Crystal record: YAgSn (P-62m)

YAgSn was derived from ScAgSn (P-62m) by replacing Sc by Y.

How was it computed?
r2SCAN: meta-GGA DFT (our DFT code), gave the structure
PBEsol: plane-wave DFT (our DFT code), relaxed for itself
PET-OMAD-S: machine-learned potential, relaxed for itself

Computing times, on virtual CPUs of a shared Intel Xeon (Granite Rapids) server
Method | k-points | One run
r2SCAN (our DFT code) | 5×5×7 | 2.1 min on 1 CPU
r2SCAN (VASP) | 5×5×7 | not given
PBEsol (our DFT code) | 5×5×7 | 65 s on 1 CPU
PET-OMAD-S | n/a | under 1 s on 1 CPU
One run is the wall time to compute the 9-atom cell from scratch, at fixed geometry with those k-points, plus any analysis of its bands, orbitals and charges, which differs between methods.

The density of states is a broadened average over interpolated bands, and can be 20% or more from the value at the Fermi level itself.

What does the calculation predict?
Property | r2SCAN | PBEsol | PET-OMAD-S
Formation energy (eV/atom) | −0.662 | −0.667 | −0.662
Volume per atom (Å³) | 23.59 | 22.71 | 22.67
Bulk modulus (GPa) | n/a | 84 | 76
Density of states at E_F (states/eV per atom) | 0.14 | 0.16 | n/a
Shear modulus (GPa) | n/a | 45 | 40
Debye temperature from elasticity (K) | n/a | 284 | 267

It has no band gap in r2SCAN.

What has been measured?
A sample of this composition has been made, with a cell that fits P63mc (Sebastian et al., 2006).

What is known of its stability?
At 0 K, PET-OMAD-S finds no imaginary vibration in a supercell of 18 atoms.

Where are the atoms?
The crystal is hexagonal (P-62m). Its primitive cell in extended XYZ format, in Å:
9
Lattice="7.3975 0 0 -3.6988 6.4064 0 0 0 4.4792" pbc="T T T"
Y 4.24 0 0
Y -2.12 3.672 0
Y 1.579 2.734 0
Ag 1.821 0 2.24
Ag -0.91 1.577 2.24
Ag 2.788 4.829 2.24
Sn 0 4.271 2.24
Sn 3.699 2.135 2.24
Sn 0 0 0